Relaxed structures: HfWO5

In HfWO5, a fraction x of the Hf atoms was replaced by Ge. Every composition used one cell of 14 atoms with 2 of these sites, and the atoms and the lattice relaxed.

GeWO5 (Pmma), unstable to distortion according to a learned potential, relaxed in PBEsol (GPAW):
{"group": "Pmma", "cell": {"a": 7.391, "b": 3.638, "c": 6.308}, "sites": [["Ge", "2e", 0.25, 0, 0.0279], ["O", "2d", 0, 0.5, 0.5], ["O", "2e", 0.25, 0, 0.5705], ["O", "2f", 0.25, 0.5, 0.9364], ["O", "4i", 0.0573, 0, 0.2047], ["W", "2c", 0, 0, 0.5]]}
